Relaxed structures: B6P

In B6P, one B atom in 24 (next to 5 B and 1 P) was replaced by C or Si. All runs used one cell of 28 atoms, in which the atoms and the lattice relaxed.

C substituting for B (next to 5 B and 1 P) in B6P (R-3m), 1 in 24, relaxed in r2SCAN (VASP):
28
Lattice="-2.9498 5.1453 0.0085 5.9309 0.0181 -0.0085 2.9816 1.7208 -7.9344" pbc="T T T"
B 2.99 3.324 -7.594
B 1.426 6.061 -7.587
B 4.579 6.075 -7.594
P 3.002 5.151 -7.107
B 2.065 2.25 -6.531
B 3.917 2.252 -6.529
B 0.04 5.791 -6.521
B 5.028 2.916 -5.38
B 6.858 2.925 -5.415
B 5.951 4.514 -5.38
P 2.997 5.154 -4.815
B 5.955 1.843 -4.312
B 1.413 4.23 -4.303
B 4.565 4.249 -4.313
C 1.366 2.653 -3.627
B 4.535 2.653 -3.645
B 0.002 5.055 -3.636
P 2.921 1.756 -3.167
B 0.005 2.36 -2.555
B -0.909 3.967 -2.563
B 0.94 3.979 -2.555
B 5.95 1.085 -1.403
B 2.067 4.613 -1.394
B 3.923 4.62 -1.389
P 2.962 1.732 -0.779
B 1.399 0.802 -0.322
B 4.545 0.818 -0.344
B 2.986 3.551 -0.322

C substituting for B (next to 5 B and 1 P) in B6P (R-3m), 1 in 24, relaxed in PBE (VASP):
28
Lattice="-2.9582 5.159 0.0081 5.9469 0.0176 -0.0081 2.9889 1.7254 -7.9493" pbc="T T T"
B 2.997 3.33 -7.609
B 1.427 6.078 -7.602
B 4.592 6.092 -7.609
P 3.009 5.165 -7.125
B 2.069 2.256 -6.544
B 3.926 2.257 -6.541
B 0.038 5.807 -6.533
B 5.041 2.923 -5.389
B 6.874 2.934 -5.427
B 5.966 4.526 -5.389
P 3.004 5.168 -4.822
B 5.972 1.85 -4.319
B 1.414 4.239 -4.311
B 4.579 4.259 -4.32
B 4.55 2.66 -3.651
C 1.367 2.662 -3.634
B 0.002 5.065 -3.643
P 2.93 1.759 -3.168
B 0.005 2.367 -2.56
B -0.911 3.977 -2.568
B 0.941 3.988 -2.56
B 5.966 1.087 -1.406
B 2.072 4.625 -1.398
B 3.932 4.632 -1.393
P 2.97 1.736 -0.778
B 1.4 0.802 -0.322
B 4.56 0.818 -0.345
B 2.994 3.563 -0.322

Si substituting for B (next to 5 B and 1 P) in B6P (R-3m), 1 in 24, relaxed in r2SCAN (VASP):
28
Lattice="-3.053 5.2418 -0.0245 6.066 -0.0231 0.0245 2.9943 1.7503 -8.0075" pbc="T T T"
B 2.987 3.38 -7.666
B 1.34 6.185 -7.672
B 4.592 6.16 -7.666
P 2.968 5.245 -7.195
B 2.041 2.301 -6.611
B 3.911 2.301 -6.587
B -0.077 5.923 -6.612
B 6.904 2.972 -5.523
B 5.052 2.951 -5.439
B 5.997 4.587 -5.439
P 2.988 5.233 -4.925
B 5.974 1.833 -4.425
B 1.36 4.37 -4.45
B 4.602 4.301 -4.349
Si 1.566 2.575 -3.703
B 4.662 2.664 -3.666
B -0.017 5.091 -3.691
P 3.255 1.6 -3.031
B -0.071 2.421 -2.557
B -0.982 4.046 -2.602
B 0.881 4.07 -2.557
B 6.051 1.071 -1.371
B 2.058 4.685 -1.396
B 3.952 4.676 -1.396
P 3.04 1.724 -0.656
B 1.404 0.814 -0.317
B 4.653 0.793 -0.288
B 3.011 3.596 -0.317

Si substituting for B (next to 5 B and 1 P) in B6P (R-3m), 1 in 24, relaxed in PBE (VASP):
28
Lattice="-3.06 5.2546 -0.0244 6.0807 -0.0227 0.0244 3.002 1.7548 -8.0207" pbc="T T T"
B 2.993 3.387 -7.679
B 1.34 6.202 -7.685
B 4.605 6.178 -7.679
P 2.975 5.258 -7.21
B 2.047 2.306 -6.621
B 3.919 2.307 -6.598
B -0.077 5.939 -6.622
B 6.918 2.982 -5.535
B 5.064 2.96 -5.45
B 6.01 4.599 -5.45
P 2.996 5.246 -4.933
B 1.36 4.379 -4.459
B 5.989 1.842 -4.434
B 4.615 4.312 -4.357
Si 1.579 2.577 -3.711
B 4.676 2.673 -3.674
B -0.017 5.1 -3.699
P 3.275 1.597 -3.022
B -0.07 2.428 -2.562
B -0.983 4.056 -2.607
B 0.883 4.079 -2.562
B 6.065 1.074 -1.375
B 2.063 4.697 -1.399
B 3.961 4.689 -1.399
P 3.046 1.729 -0.645
B 1.404 0.815 -0.317
B 4.666 0.794 -0.288
B 3.017 3.609 -0.317
